Crystal record: MnFe3 (P2/m)

The starting structure is that of Fe (Im-3m), with 1/4 of the Fe replaced by Mn in one ordered arrangement.

How was it computed?
VASP relaxed the cell in PBEsol, with PBE PAW potentials (Mn_pv, Fe), a 500 eV cutoff, Gaussian smearing of 0.1 eV. That geometry also served for MS2 (VASP). A copy was also relaxed with the machine-learned potential PET-OMat-S.

Computing times, on virtual CPUs of a shared server
Method | k-points | One run
PBEsol (VASP) | 15×9×8 | 3.5 min on 2 CPUs
MS2 (VASP) | 15×9×8 | 3.8 min on 8 CPUs
PET-OMat-S | n/a | under 1 s on 1 CPU
One run is the wall time to compute the 4-atom cell from scratch, at fixed geometry with those k-points, plus any analysis of its bands, orbitals and charges, which differs between methods.

The density of states is a broadened average over interpolated bands, and can be 20% or more from the value at the Fermi level itself. The formation energy's elemental references include antiferromagnetic fcc Mn. Bulk MnFe3 was computed with parallel spins. At its relaxed geometry under PBEsol, the lower of two antiparallel starts ends about 60 meV per magnetic atom higher, and no other order was tried. The k-mesh alone can make changes of about 3% in the density of states, so its trend here is hardly resolved.

Where are the atoms?
The crystal is monoclinic (P2/m). Its primitive cell in POSCAR format:
MnFe3
1.0
-0.4106 0 -2.3533
0 3.9424 0
4.6248 0 0.0013
Mn Fe
1 3
Direct
0 0 0
0.5 0 0.5
0.7476 0.5 0.2487
0.2524 0.5 0.7513

What does the calculation predict?
Property | PBEsol | PET-OMat-S | MS2
Formation energy (eV/atom) | 0.049 | 0.051 | n/a
Spin moment per atom (μB) | 1.75 | n/a | 1.75
Volume per atom (Å³) | 10.73 | 11.19 | n/a
Bulk modulus (GPa) | n/a | 172 | n/a
Density of states at E_F (states/eV per atom) | 1.08 | n/a | 0.68

It has no band gap in PBEsol, and the states at the Fermi level are mainly Fe d and Mn d.

What is known of its stability?
At 0 K, PET-OMat-S finds no imaginary vibration in a supercell of 64 atoms. In PBEsol it is unstable against its elements.